Orthorhombic Mo5B6 from first principles

Mo5B6 was built from Ta5B6 (Cmmm) by replacing Ta by Mo.

r2SCAN: meta-GGA DFT (our DFT code), gave the structure
PBEsol: plane-wave DFT (our DFT code), relaxed for itself
SevenNet-0: machine-learned potential, relaxed for itself

Computing times, on virtual CPUs of a shared Intel Xeon (Granite Rapids) server
Method | k-points | One run
r2SCAN (our DFT code) | 10×10×10 | 3.3 min on 2 CPUs
r2SCAN (VASP) | 10×10×10 | not given
PBEsol (our DFT code) | 10×10×10 | 2.7 min on 1 CPU
r2SCAN+rVV10+SOC (our DFT code) | 10×10×10 | 5.9 min on 4 CPUs
SevenNet-0 | n/a | under 1 s on 1 CPU
One run is the wall time to compute the 11-atom cell from scratch, at fixed geometry with those k-points, plus any analysis of its bands, orbitals and charges, which differs between methods.

The density of states is a broadened average over interpolated bands, and can be 20% or more from the value at the Fermi level itself.

The crystal is orthorhombic (Cmmm). Its primitive cell in POSCAR format:
Mo5B6
1.0
3.0781 0 0
0 0 3.1469
1.5391 -11.1855 0
B Mo
6 5
Direct
0.5402 0.5 0.9195
0.4598 0.5 0.0805
0.7272 0 0.5456
0.2728 0 0.4544
0.9166 0.5 0.1669
0.0834 0.5 0.8331
0.8044 0.5 0.3911
0.1956 0.5 0.6089
0.6146 0 0.7709
0.3854 0 0.2291
0 0 0

At 0 K, PBEsol finds no imaginary vibration at the zone centre, though SevenNet-0 finds it unstable, with imaginary vibration in a supercell of 44 atoms (down to 58i cm⁻¹).

Property | Method and value
Formation energy (eV/atom) | r2SCAN gives −0.466, PBEsol gives −0.516, SevenNet-0 gives −0.562
Volume per atom (Å³) | r2SCAN gives 9.85, PBEsol gives 9.73, SevenNet-0 gives 10.09
Bulk modulus (GPa) | PBEsol gives 328, SevenNet-0 gives 261
Density of states within 0.4 eV of E_F (states/eV per atom) | r2SCAN gives 0.38, PBEsol gives 0.40
Shear modulus (GPa) | PBEsol gives 204, SevenNet-0 gives 53
Debye temperature from elasticity (K) | PBEsol gives 761, SevenNet-0 gives 397
Highest phonon at Γ (cm⁻¹) | PBEsol gives 783, SevenNet-0 gives 726

It has no band gap in r2SCAN, and the states at the Fermi level are mainly Mo d.